Computed properties of Hf5TiN6 (P4/mmm)

The starting structure is that of HfN (Fm-3m), with 1/6 of the Hf replaced by Ti in one ordered arrangement.

Method
Structure relaxed by r2SCAN in the program VASP. Relaxed separately: PBEsol (VASP) and the machine-learned potential PET-MAD-S 1.6.

Computing times, on virtual CPUs of a shared server
Method | k-points | One run
r2SCAN (VASP) | 10×10×2 | not given
r2SCAN (GPAW) | 10×10×2 | 6.5 min on 8 CPUs
PBEsol (VASP) | 10×10×2 | not given
rSCAN (Quantum ESPRESSO) | 10×10×2 | not given
PET-MAD-S 1.6 | n/a | under 1 s on 1 CPU
One run is the wall time to compute the 12-atom cell from scratch, at fixed geometry with those k-points, plus any analysis of its bands, orbitals and charges, which differs between methods.

The density of states is a broadened average over interpolated bands, and can be 20% or more from the value at the Fermi level itself. The k-mesh alone can make changes of about 3% in the density of states, so its trend here is hardly resolved.

Structure
The crystal is tetragonal (P4/mmm). Its primitive cell in POSCAR format:
Hf5TiN6
1.0
3.1629 0 0
0 3.1629 0
0 0 13.473
N Ti Hf
6 1 5
Direct
0 0 0.835
0.5 0.5 0
0 0 0.165
0.5 0.5 0.3298
0 0 0.5
0.5 0.5 0.6702
0 0 0
0 0 0.6671
0.5 0.5 0.8418
0.5 0.5 0.1582
0 0 0.3329
0.5 0.5 0.5

Properties
Property | Method and value
Formation energy (eV/atom) | r2SCAN gives −1.978, PBEsol gives −1.961, PET-MAD-S 1.6 gives −1.915
Bulk modulus (GPa) | PBEsol gives 289, PET-MAD-S 1.6 gives 230
Density of states within 0.4 eV of E_F (states/eV per atom) | r2SCAN gives 0.32, PBEsol gives 0.33
Shear modulus (GPa) | PBEsol gives 174, PET-MAD-S 1.6 gives 132

Stability
At 0 K, PBEsol finds no imaginary vibration at the zone centre.